Relaxed structures: GeSi6C6Sn

One point defect at a time was put into GeSi6C6Sn: Si vacancy (site 4 of 6); Li interstitial. The perfect cell has 42 atoms. Its lattice was held, and the atoms relaxed.

GeSi6C6Sn (Cm), relaxed in r2SCAN:
{"group": "Cm", "cell": {"a": 14.312, "b": 3.217, "c": 8.041, "beta": 112.09}, "sites": [["C", "2a", 0.001, 0, 0.9735], ["C", "2a", 0.0867, 0.5, 0.7138], ["C", "2a", 0.1486, 0, 0.4397], ["C", "2a", 0.2023, 0.5, 0.1332], ["C", "2a", 0.2876, 0, 0.8842], ["C", "2a", 0.4121, 0, 0.2823], ["Ge", "2a", 0.3563, 0.5, 0.5772], ["Si", "2a", 0.0695, 0.5, 0.9452], ["Si", "2a", 0.1548, 0, 0.6869], ["Si", "2a", 0.1989, 0.5, 0.37], ["Si", "2a", 0.2759, 0, 0.1143], ["Si", "2a", 0.3561, 0.5, 0.8561], ["Si", "2a", 0.4537, 0, 0.5337], ["Sn", "2a", 0.4967, 0.5, 0.2398]]}

GeSi6C6Sn (Cm), relaxed in PBEsol:
{"group": "Cm", "cell": {"a": 14.297, "b": 3.206, "c": 8.035, "beta": 112.06}, "sites": [["C", "2a", 0.0006, 0, 0.9721], ["C", "2a", 0.0877, 0.5, 0.7148], ["C", "2a", 0.1487, 0, 0.4402], ["C", "2a", 0.2017, 0.5, 0.1324], ["C", "2a", 0.2877, 0, 0.8853], ["C", "2a", 0.4117, 0, 0.2828], ["Ge", "2a", 0.3552, 0.5, 0.5773], ["Si", "2a", 0.0692, 0.5, 0.9443], ["Si", "2a", 0.1558, 0, 0.6874], ["Si", "2a", 0.1975, 0.5, 0.3677], ["Si", "2a", 0.2753, 0, 0.1147], ["Si", "2a", 0.3558, 0.5, 0.8583], ["Si", "2a", 0.4564, 0, 0.5336], ["Sn", "2a", 0.4968, 0.5, 0.239]]}

A neutral Si vacancy (site 4 of 6) in GeSi6C6Sn (Cm), 42-atom cell, relaxed in r2SCAN:
41
Lattice="-3.0183 0 7.4527 7.156 -4.8255 -0.0051 7.156 4.8255 -0.0051" pbc="T T T"
C 7.21 -4.6 0.167
C 7.066 -1.608 0.209
C 7.21 1.383 0.167
Si 6.02 -3.236 0.407
Si 6.02 0.019 0.407
C 2.708 -1.608 0.873
C 9.904 -0.013 0.859
C 2.748 1.622 0.864
Si 8.835 -1.608 1.021
Si 1.653 0.028 1.039
Si 8.809 1.58 1.034
C 5.061 -3.221 2.145
C 5.061 0.004 2.145
Si 4.006 -1.608 2.342
Si 11.163 -0.027 2.339
Si 4.007 1.635 2.344
C 4.908 3.217 2.397
Ge 7.943 -1.608 3.09
Ge 0.802 -0.07 3.126
Ge 7.958 1.678 3.121
Si 6.395 -3.255 3.476
Si 6.395 0.038 3.476
Si 6.302 3.217 3.505
C 3.341 -1.608 4.193
C 10.437 0.034 4.17
C 3.281 1.575 4.175
Si 9.59 -1.608 4.669
Si 2.392 -0.02 4.723
Si 9.548 1.629 4.718
C 6.237 -3.243 5.313
C 6.237 0.026 5.313
C 6.253 3.217 5.368
Sn 4.923 -1.608 5.67
Sn 4.857 1.622 5.674
Sn 4.857 4.812 5.674
C 8.584 -1.608 6.179
C 1.645 -0.01 6.473
C 8.801 1.618 6.468
Si 0.543 -1.608 6.626
Si 7.704 0.004 6.576
Si 0.548 1.605 6.581

A neutral Si vacancy (site 4 of 6) in GeSi6C6Sn (Cm), 42-atom cell, relaxed in PBEsol:
41
Lattice="-3.0137 0 7.4479 7.1485 -4.8095 -0.0037 7.1485 4.8095 -0.0037" pbc="T T T"
C 7.194 -4.602 0.177
C 7.059 -1.603 0.215
C 7.194 1.396 0.177
Si 6.012 -3.226 0.416
Si 6.012 0.019 0.416
C 2.71 -1.603 0.87
C 9.894 -0.01 0.853
C 2.746 1.614 0.856
Si 8.831 -1.603 1.011
Si 1.66 0.024 1.029
Si 8.809 1.579 1.025
C 5.048 -3.21 2.141
C 5.048 0.004 2.141
Si 3.998 -1.603 2.341
Si 11.14 -0.02 2.336
Si 3.991 1.623 2.34
C 4.891 3.206 2.389
Ge 7.938 -1.603 3.085
Ge 0.81 -0.081 3.123
Ge 7.958 1.684 3.12
Si 6.379 -3.25 3.474
Si 6.379 0.044 3.474
Si 6.278 3.206 3.508
C 3.344 -1.603 4.191
C 10.425 0.036 4.163
C 3.276 1.567 4.167
Si 9.586 -1.603 4.67
Si 2.396 -0.023 4.732
Si 9.545 1.626 4.729
C 6.237 -3.237 5.314
C 6.237 0.031 5.314
C 6.251 3.206 5.371
Sn 4.923 -1.603 5.671
Sn 4.847 1.616 5.674
Sn 4.847 4.797 5.674
C 8.587 -1.603 6.184
C 1.649 -0.011 6.476
C 8.798 1.614 6.472
Si 0.551 -1.603 6.621
Si 7.704 0.005 6.571
Si 0.556 1.598 6.575

A neutral Li interstitial in GeSi6C6Sn (Cm), 42-atom cell, relaxed in r2SCAN:
43
Lattice="-3.0183 0 7.4527 7.156 -4.8255 -0.0051 7.156 4.8255 -0.0051" pbc="T T T"
C 7.035 -1.645 0.202
C 7.043 1.571 0.215
C 7.035 4.787 0.202
Si 5.97 -3.254 0.407
Si 5.98 -0.036 0.42
Si 5.98 3.178 0.42
C 2.668 -1.63 0.884
C 9.824 -0.053 0.879
C 2.663 1.571 0.867
Si 8.794 1.571 1.016
Si 8.752 -1.657 1.077
Si 1.596 -0.026 1.082
C 5.024 -3.254 2.125
C 5.027 -0.033 2.127
C 5.027 3.175 2.127
Si 3.977 -1.642 2.34
Si 11.133 -0.042 2.335
Si 3.965 1.571 2.329
Ge 7.943 1.571 3.06
Ge 7.91 -1.656 3.153
Ge 0.754 -0.028 3.159
Si 6.374 -3.254 3.475
Si 6.386 -0.051 3.453
Si 6.386 3.193 3.453
C 3.322 -1.638 4.169
C 10.478 -0.045 4.164
C 3.287 1.571 4.155
Si 9.537 -1.641 4.691
Si 2.38 -0.042 4.697
Si 9.593 1.571 4.664
Li 7.256 1.571 5.136
C 6.222 -3.254 5.348
C 6.222 -0.037 5.358
C 6.222 3.179 5.358
Sn 4.879 -1.648 5.672
Sn 4.795 1.571 5.672
Sn 4.879 4.79 5.672
C 8.766 1.571 6.446
C 8.787 -1.666 6.465
C 1.631 -0.018 6.47
Si 0.504 1.571 6.607
Si 0.522 -1.569 6.662
Si 7.678 -0.114 6.657

A neutral Li interstitial in GeSi6C6Sn (Cm), 42-atom cell, relaxed in PBEsol:
43
Lattice="-3.0137 0 7.4479 7.1485 -4.8095 -0.0037 7.1485 4.8095 -0.0037" pbc="T T T"
C 7.027 -1.64 0.21
C 7.038 1.566 0.223
C 7.027 4.772 0.21
Si 5.962 -3.244 0.413
Si 5.975 -0.035 0.429
Si 5.975 3.167 0.429
C 2.667 -1.623 0.879
C 9.816 -0.054 0.875
C 2.662 1.566 0.86
Si 8.795 1.566 1.001
Si 8.749 -1.652 1.071
Si 1.6 -0.025 1.074
C 5.008 -3.244 2.119
C 5.013 -0.032 2.124
C 5.013 3.164 2.124
Si 3.966 -1.635 2.337
Si 11.114 -0.042 2.333
Si 3.954 1.566 2.325
Ge 7.942 1.566 3.051
Ge 7.906 -1.652 3.153
Ge 0.758 -0.026 3.157
Si 6.346 -3.244 3.471
Si 6.362 -0.05 3.453
Si 6.362 3.182 3.453
C 3.321 -1.632 4.166
C 10.469 -0.046 4.163
C 3.285 1.566 4.151
Si 9.532 -1.636 4.7
Si 2.384 -0.042 4.703
Si 9.586 1.566 4.672
Li 7.252 1.566 5.132
C 6.221 -3.244 5.347
C 6.222 -0.04 5.358
C 6.222 3.172 5.358
Sn 4.873 -1.643 5.675
Sn 4.792 1.566 5.672
Sn 4.873 4.775 5.675
C 8.76 1.566 6.446
C 8.788 -1.662 6.466
C 1.639 -0.016 6.47
Si 0.512 1.566 6.6
Si 0.531 -1.563 6.656
Si 7.679 -0.114 6.652
